Relaxed structures: Ca2Mg3Pd2

Biaxial strain was applied to Ca2Mg3Pd2 in the (001) plane. Positive strain is tensile. Indices refer to the conventional cell of the ordered crystal (C2/m). The atoms and the rest of the lattice relaxed, so that the only stress is the imposed one.

Ca2Mg3Pd2 (C2/m), relaxed in PBEsol:
{"group": "C2/m", "cell": {"a": 10.469, "b": 4.275, "c": 7.596, "beta": 113.55}, "sites": [["Ca", "4i", 0.145, 0.5, 0.7898], ["Mg", "2a", 0, 0, 0], ["Mg", "4i", 0.1383, 0, 0.4394], ["Pd", "4i", 0.1399, 0.5, 0.2039]]}

Ca2Mg3Pd2 (C2/m), relaxed in r2SCAN+rVV10:
{"group": "C2/m", "cell": {"a": 10.549, "b": 4.276, "c": 7.639, "beta": 113.76}, "sites": [["Ca", "4i", 0.1442, 0.5, 0.7882], ["Mg", "2a", 0, 0, 0], ["Mg", "4i", 0.1389, 0, 0.4389], ["Pd", "4i", 0.1397, 0.5, 0.2047]]}

Ca2Mg3Pd2 (C2/m), relaxed in HSE06:
{"group": "C2/m", "cell": {"a": 10.706, "b": 4.293, "c": 7.741, "beta": 114.16}, "sites": [["Ca", "4i", 0.1434, 0.5, 0.7875], ["Mg", "2a", 0, 0, 0], ["Mg", "4i", 0.1403, 0, 0.438], ["Pd", "4i", 0.1395, 0.5, 0.2054]]}

Ca2Mg3Pd2 (C2/m), relaxed in HISS:
{"group": "C2/m", "cell": {"a": 10.743, "b": 4.301, "c": 7.766, "beta": 114.3}, "sites": [["Ca", "4i", 0.1428, 0.5, 0.7865], ["Mg", "2a", 0, 0, 0], ["Mg", "4i", 0.1408, 0, 0.4378], ["Pd", "4i", 0.1388, 0.5, 0.2048]]}

Ca2Mg3Pd2 (C2/m), -1% biaxial strain in the (001) plane, relaxed in r2SCAN:
{"group": "C2/m", "cell": {"a": 10.479, "b": 4.25, "c": 7.728, "beta": 113.4}, "sites": [["Ca", "4i", 0.1444, 0.5, 0.7879], ["Mg", "2a", 0, 0, 0], ["Mg", "4i", 0.1384, 0, 0.4385], ["Pd", "4i", 0.1404, 0.5, 0.206]]}

Ca2Mg3Pd2 (C2/m), -1% biaxial strain in the (001) plane, relaxed in PBEsol:
{"group": "C2/m", "cell": {"a": 10.364, "b": 4.231, "c": 7.648, "beta": 113.11}, "sites": [["Ca", "4i", 0.1453, 0.5, 0.7897], ["Mg", "2a", 0, 0, 0], ["Mg", "4i", 0.1374, 0, 0.4393], ["Pd", "4i", 0.1408, 0.5, 0.2049]]}

Ca2Mg3Pd2 (C2/m), -1% biaxial strain in the (001) plane, relaxed in r2SCAN+rVV10:
{"group": "C2/m", "cell": {"a": 10.444, "b": 4.233, "c": 7.695, "beta": 113.33}, "sites": [["Ca", "4i", 0.1445, 0.5, 0.7881], ["Mg", "2a", 0, 0, 0], ["Mg", "4i", 0.138, 0, 0.4388], ["Pd", "4i", 0.1406, 0.5, 0.2055]]}

Ca2Mg3Pd2 (C2/m), -1% biaxial strain in the (001) plane, relaxed in HSE06:
{"group": "C2/m", "cell": {"a": 10.598, "b": 4.249, "c": 7.795, "beta": 113.74}, "sites": [["Ca", "4i", 0.1439, 0.5, 0.7875], ["Mg", "2a", 0, 0, 0], ["Mg", "4i", 0.1394, 0, 0.4381], ["Pd", "4i", 0.1401, 0.5, 0.2062]]}

Ca2Mg3Pd2 (C2/m), +1% biaxial strain in the (001) plane, relaxed in r2SCAN:
{"group": "C2/m", "cell": {"a": 10.69, "b": 4.336, "c": 7.625, "beta": 114.21}, "sites": [["Ca", "4i", 0.1437, 0.5, 0.7883], ["Mg", "2a", 0, 0, 0], ["Mg", "4i", 0.1405, 0, 0.4387], ["Pd", "4i", 0.1386, 0.5, 0.2044]]}

Ca2Mg3Pd2 (C2/m), +1% biaxial strain in the (001) plane, relaxed in PBEsol:
{"group": "C2/m", "cell": {"a": 10.573, "b": 4.317, "c": 7.547, "beta": 113.95}, "sites": [["Ca", "4i", 0.1448, 0.5, 0.7899], ["Mg", "2a", 0, 0, 0], ["Mg", "4i", 0.1393, 0, 0.4397], ["Pd", "4i", 0.1388, 0.5, 0.2031]]}

Ca2Mg3Pd2 (C2/m), +1% biaxial strain in the (001) plane, relaxed in r2SCAN+rVV10:
{"group": "C2/m", "cell": {"a": 10.655, "b": 4.319, "c": 7.587, "beta": 114.17}, "sites": [["Ca", "4i", 0.1439, 0.5, 0.7883], ["Mg", "2a", 0, 0, 0], ["Mg", "4i", 0.14, 0, 0.4391], ["Pd", "4i", 0.1386, 0.5, 0.2039]]}

Ca2Mg3Pd2 (C2/m), +1% biaxial strain in the (001) plane, relaxed in HSE06:
{"group": "C2/m", "cell": {"a": 10.812, "b": 4.335, "c": 7.691, "beta": 114.52}, "sites": [["Ca", "4i", 0.143, 0.5, 0.7875], ["Mg", "2a", 0, 0, 0], ["Mg", "4i", 0.1413, 0, 0.4383], ["Pd", "4i", 0.1387, 0.5, 0.2048]]}

Ca2Mg3Pd2 (C2/m), +2% biaxial strain in the (001) plane, relaxed in r2SCAN:
{"group": "C2/m", "cell": {"a": 10.796, "b": 4.379, "c": 7.577, "beta": 114.63}, "sites": [["Ca", "4i", 0.1433, 0.5, 0.7884], ["Mg", "2a", 0, 0, 0], ["Mg", "4i", 0.1417, 0, 0.4391], ["Pd", "4i", 0.1374, 0.5, 0.2037]]}

Ca2Mg3Pd2 (C2/m), +2% biaxial strain in the (001) plane, relaxed in PBEsol:
{"group": "C2/m", "cell": {"a": 10.678, "b": 4.36, "c": 7.499, "beta": 114.36}, "sites": [["Ca", "4i", 0.1446, 0.5, 0.79], ["Mg", "2a", 0, 0, 0], ["Mg", "4i", 0.1403, 0, 0.4401], ["Pd", "4i", 0.1374, 0.5, 0.2022]]}

Ca2Mg3Pd2 (C2/m), +2% biaxial strain in the (001) plane, relaxed in r2SCAN+rVV10:
{"group": "C2/m", "cell": {"a": 10.76, "b": 4.361, "c": 7.538, "beta": 114.57}, "sites": [["Ca", "4i", 0.1436, 0.5, 0.7884], ["Mg", "2a", 0, 0, 0], ["Mg", "4i", 0.1411, 0, 0.4395], ["Pd", "4i", 0.1373, 0.5, 0.2031]]}

Ca2Mg3Pd2 (C2/m), +2% biaxial strain in the (001) plane, relaxed in HSE06:
{"group": "C2/m", "cell": {"a": 10.919, "b": 4.378, "c": 7.641, "beta": 114.86}, "sites": [["Ca", "4i", 0.1426, 0.5, 0.7876], ["Mg", "2a", 0, 0, 0], ["Mg", "4i", 0.1424, 0, 0.4388], ["Pd", "4i", 0.1376, 0.5, 0.2042]]}

Ca2Mg3Pd2 (C2/m), +2% biaxial strain in the (001) plane, relaxed in HISS:
{"group": "C2/m", "cell": {"a": 10.956, "b": 4.387, "c": 7.666, "beta": 114.99}, "sites": [["Ca", "4i", 0.142, 0.5, 0.7867], ["Mg", "2a", 0, 0, 0], ["Mg", "4i", 0.1429, 0, 0.4385], ["Pd", "4i", 0.1369, 0.5, 0.2039]]}

Ca2Mg3Pd2 (C2/m), +2% biaxial strain in the (001) plane, other dimensions held, relaxed in r2SCAN:
{"group": "C2/m", "cell": {"a": 10.796, "b": 4.379, "c": 7.699, "beta": 114.23}, "sites": [["Ca", "4i", 0.1434, 0.5, 0.7889], ["Mg", "2a", 0, 0, 0], ["Mg", "4i", 0.1419, 0, 0.4379], ["Pd", "4i", 0.1384, 0.5, 0.2049]]}

Ca2Mg3Pd2 (C2/m), +2% biaxial strain in the (001) plane, other dimensions held, relaxed in PBEsol:
{"group": "C2/m", "cell": {"a": 10.678, "b": 4.36, "c": 7.621, "beta": 113.97}, "sites": [["Ca", "4i", 0.1446, 0.5, 0.7907], ["Mg", "2a", 0, 0, 0], ["Mg", "4i", 0.1407, 0, 0.439], ["Pd", "4i", 0.1385, 0.5, 0.2034]]}

Ca2Mg3Pd2 (C2/m), +2% biaxial strain in the (001) plane, other dimensions held, relaxed in r2SCAN+rVV10:
{"group": "C2/m", "cell": {"a": 10.76, "b": 4.361, "c": 7.664, "beta": 114.17}, "sites": [["Ca", "4i", 0.1436, 0.5, 0.789], ["Mg", "2a", 0, 0, 0], ["Mg", "4i", 0.1413, 0, 0.4383], ["Pd", "4i", 0.1384, 0.5, 0.2043]]}

Ca2Mg3Pd2 (C2/m), +2% biaxial strain in the (001) plane, other dimensions held, relaxed in HSE06:
{"group": "C2/m", "cell": {"a": 10.919, "b": 4.378, "c": 7.767, "beta": 114.56}, "sites": [["Ca", "4i", 0.1428, 0.5, 0.788], ["Mg", "2a", 0, 0, 0], ["Mg", "4i", 0.1427, 0, 0.4374], ["Pd", "4i", 0.1385, 0.5, 0.2054]]}
